Relaxed structures: TiTaSi4

The amount of Bi in TiTaSi4 was varied, by putting it in place of one Si atom (site 2 of 4) in cells of 48, 24 and 12 atoms. In each cell the atoms and the lattice relaxed.

TiTaSi4 (P21/m), relaxed in PBEsol (VASP):
{"group": "P2_1/m", "cell": {"a": 7.027, "b": 3.574, "c": 7.057, "beta": 104.55}, "sites": [["Si", "2e", 0.1169, 0.75, 0.2849], ["Si", "2e", 0.1206, 0.75, 0.7747], ["Si", "2e", 0.4955, 0.75, 0.6214], ["Si", "2e", 0.4974, 0.25, 0.8714], ["Ta", "2e", 0.2119, 0.25, 0.0542], ["Ti", "2e", 0.2088, 0.25, 0.5512]]}

TiTaSi4 (P21/m), relaxed in rSCAN (VASP):
{"group": "P2_1/m", "cell": {"a": 7.062, "b": 3.568, "c": 7.152, "beta": 104.27}, "sites": [["Si", "2e", 0.1287, 0.25, 0.5027], ["Si", "2e", 0.2248, 0.75, 0.8838], ["Si", "2e", 0.2826, 0.25, 0.1129], ["Si", "2e", 0.3781, 0.75, 0.5034], ["Ta", "2e", 0.0554, 0.75, 0.2163], ["Ti", "2e", 0.4475, 0.25, 0.7881]]}

TiTaSi4 (P21/m), relaxed in PBE (CP2K):
{"group": "P2_1/m", "cell": {"a": 7.121, "b": 3.584, "c": 7.171, "beta": 104.39}, "sites": [["Si", "2e", 0.1286, 0.25, 0.5028], ["Si", "2e", 0.2246, 0.75, 0.8812], ["Si", "2e", 0.2831, 0.25, 0.1153], ["Si", "2e", 0.3782, 0.75, 0.5036], ["Ta", "2e", 0.0549, 0.75, 0.2153], ["Ti", "2e", 0.4482, 0.25, 0.7887]]}

Bi substituting for Si (site 2 of 4) in TiTaSi4 (P21/m), 3.12% Bi, relaxed in PBEsol (VASP):
48
Lattice="5.3215 0 6.8954 -7.1226 7.1732 -0.0181 -7.1226 -7.1732 -0.0181" pbc="T T T"
Ta -12.83 0.844 0.344
Ta -5.708 -2.637 0.362
Ta -5.662 0.757 0.44
Ta -5.662 4.623 0.44
Si -3.819 -4.483 0.878
Si -10.855 -0.876 0.876
Si -3.732 -0.917 0.894
Si -3.795 2.69 0.884
Si -8.333 0.921 1.518
Si -8.333 4.459 1.518
Si -8.368 -2.705 1.551
Si -1.245 0.912 1.569
Si -6.763 -4.483 1.926
Si -6.73 2.69 1.932
Si -6.831 -0.906 1.95
Si 0.291 -0.887 1.968
Si -4.173 -2.688 2.587
Si -11.296 0.895 2.569
Si -4.206 0.881 2.599
Si -4.206 4.499 2.599
Ti -9.382 -0.869 3.041
Ti -2.267 -4.483 3.078
Ti -2.259 -0.924 3.059
Ti -2.378 2.69 3.055
Ti -6.51 -2.619 3.714
Ti 0.612 0.825 3.733
Ti -6.623 0.868 3.78
Ti -6.623 4.512 3.78
Si -4.767 2.69 4.246
Si -4.649 -4.483 4.261
Si -4.675 -0.893 4.274
Si -4.675 6.273 4.274
Si -2.438 0.824 4.83
Si -2.438 4.556 4.83
Si -2.097 -2.703 4.934
Si -9.22 0.909 4.915
Si -7.729 -0.944 5.289
Si -0.607 -0.85 5.307
Bi -0.515 2.69 5.33
Si -0.511 -4.483 5.355
Si -5.113 -2.67 6.006
Si 1.939 -2.683 6.01
Si -5.183 0.89 5.991
Si 2.01 0.877 6.024
Ta -3.212 -4.483 6.521
Ta -3.205 -0.9 6.534
Ta -3.318 2.69 6.493
Ta 3.917 -0.893 6.552

Bi substituting for Si (site 2 of 4) in TiTaSi4 (P21/m), 6.25% Bi, relaxed in PBEsol (VASP):
24
Lattice="0 -7.24 0 7.1632 -3.62 0.0119 -1.8175 3.62 6.9197" pbc="T T T"
Ta 1.446 -6.128 0.462
Ta 1.446 -2.922 0.462
Si 3.305 -8.145 0.907
Si 3.433 -4.525 0.938
Si 5.957 -6.335 1.581
Si 5.957 -2.715 1.581
Si 0.404 -0.905 1.856
Si 0.297 -4.525 2.081
Si 2.956 -6.328 2.619
Si 2.956 -2.722 2.619
Ti 4.825 -8.145 3.068
Ti 4.909 -4.525 3.075
Ti 0.594 -2.574 3.754
Ti 0.594 0.764 3.754
Si 2.458 -4.525 4.3
Si 2.471 -0.905 4.303
Si 4.76 -6.269 4.901
Si 4.76 -2.781 4.901
Si -0.679 -0.905 5.319
Bi -0.454 -4.525 5.389
Si 1.983 -2.654 6.063
Si 1.983 0.844 6.063
Ta 3.869 -4.525 6.602
Ta 3.915 -0.905 6.581

Bi substituting for Si (site 2 of 4) in TiTaSi4 (P21/m), 6.25% Bi, relaxed in rSCAN (VASP):
24
Lattice="0 -7.1978 0 7.3308 -3.5989 0.0496 -1.8236 3.5989 6.9298" pbc="T T T"
Ta 1.532 -6.13 0.485
Ta 1.532 -2.868 0.485
Si 3.417 -8.097 0.93
Si 3.505 -4.499 0.957
Si 6.134 -6.296 1.612
Si 6.134 -2.701 1.612
Si 0.378 -0.9 1.882
Si 0.297 -4.499 2.034
Si 3.039 -6.296 2.644
Si 3.039 -2.701 2.644
Ti 4.925 -8.097 3.098
Ti 5.021 -4.499 3.104
Ti 0.668 -2.584 3.773
Ti 0.668 0.785 3.773
Si 2.55 -4.499 4.337
Si 2.552 -0.9 4.333
Si 4.903 -6.228 4.949
Si 4.903 -2.769 4.949
Si -0.698 -0.9 5.344
Bi -0.486 -4.499 5.387
Si 2.06 -2.652 6.092
Si 2.06 0.852 6.092
Ta 3.968 -4.499 6.632
Ta 3.985 -0.9 6.606

Bi substituting for Si (site 2 of 4) in TiTaSi4 (P21/m), 12.5% Bi, relaxed in PBEsol (VASP):
12
Lattice="0 -3.4464 0 -8.0017 0 -1.1281 0.9443 0 -6.8217" pbc="T T T"
Ta -5.165 -2.585 -6.624
Si -3.146 -0.862 -6.499
Si 0.044 -2.585 -5.963
Si -6.776 -0.862 -5.319
Si -3.31 -2.585 -4.796
Ti -1.394 -0.862 -4.525
Ti -5.579 -2.585 -3.59
Si -3.642 -0.862 -3.127
Si -0.47 -2.585 -2.772
Bi -7.078 -0.862 -1.918
Si -3.916 -2.585 -1.417
Ta -1.913 -0.862 -1.148

Bi substituting for Si (site 2 of 4) in TiTaSi4 (P21/m), 12.5% Bi, relaxed in PBE (CP2K):
12
Lattice="0 -3.4832 0 -8.0858 0 -1.1369 0.958 0 -6.9024" pbc="T T T"
Ta -5.21 -2.612 -6.688
Si -3.176 -0.871 -6.573
Si 0.048 -2.612 -6.022
Si -6.841 -0.871 -5.393
Si -3.341 -2.612 -4.851
Ti -1.403 -0.871 -4.577
Ti -5.624 -2.612 -3.639
Si -3.673 -0.871 -3.16
Si -0.509 -2.612 -2.801
Bi -7.148 -0.871 -1.945
Si -3.95 -2.612 -1.427
Ta -1.94 -0.871 -1.159
